Crystal record: Sc4GaC2Sb (P-6m2)

This crystal was modelled from Sc4SnC2Sb (P-6m2) by replacing Sn by Ga.

How was it computed?
Structure relaxed by r2SCAN in our DFT code. Also run on that structure: the hybrid HSE06 (our DFT code). Relaxed separately: PBEsol (our DFT code) and the machine-learned potential MACE-MPA-0.

Computing times, on virtual CPUs of a shared Intel Xeon server
Method | k-points | One run
r2SCAN (our DFT code) | 12×12×3 | 2.1 min on 1 CPU
r2SCAN (VASP) | 12×12×3 | not given
PBEsol (our DFT code) | 12×12×3 | 69 s on 1 CPU
r2SCAN+D3(BJ)-ATM+SOC (our DFT code) | 12×12×3 | 4.8 min on 1 CPU
HSE06 (our DFT code) | 10×10×3 | 2.2 min on 6 CPUs
MACE-MPA-0 | n/a | under 1 s on 1 CPU
One run is the wall time to compute the 8-atom cell from scratch, at fixed geometry with those k-points, plus any analysis of its bands, orbitals and charges, which differs between methods.

The formation energy's elemental references include diamond-cubic C. HSE06 tends to make a metal's bands too wide and its moments too large, so a GGA is often nearer to measurement. The density of states is a broadened average over interpolated bands, and can be 20% or more from the value at the Fermi level itself. A review of the runs doubts the density of states from PBEsol (our DFT code), as the average over energy may be far from the value at the Fermi level itself, and can even change the other way.

Where are the atoms?
The crystal is hexagonal (P-6m2). Its primitive cell in extended XYZ format, in Å:
8
Lattice="3.3655 0 0 -1.6827 2.9146 0 0 0 14.3509" pbc="T T T"
C 1.683 0.972 3.59
C 1.683 0.972 10.761
Sc 0 0 4.74
Sc 0 0 9.611
Sc 0 1.943 2.302
Sc 0 1.943 12.049
Ga 0 0 0
Sb 0 1.943 7.175

What does the calculation predict?
Property | Method and value
Formation energy (eV/atom) | r2SCAN gives −0.801, PBEsol gives −0.693, MACE-MPA-0 gives −0.677
Volume per atom (Å³) | r2SCAN gives 17.60, PBEsol gives 17.13, MACE-MPA-0 gives 17.73
Bulk modulus (GPa) | PBEsol gives 100, MACE-MPA-0 gives 84
Density of states at E_F (states/eV per atom) | r2SCAN gives 0.26, HSE06 gives 0.19, PBEsol gives 0.41
Shear modulus (GPa) | PBEsol gives 63, MACE-MPA-0 gives 54
Debye temperature from elasticity (K) | PBEsol gives 463, MACE-MPA-0 gives 431
Highest phonon at Γ (cm⁻¹) | PBEsol gives 548, MACE-MPA-0 gives 442

It has no band gap in r2SCAN. It has none in HSE06 either.

What is known of its stability?
At 0 K, MACE-MPA-0 finds it unstable, with imaginary vibration in a supercell of 32 atoms (down to 30i cm⁻¹).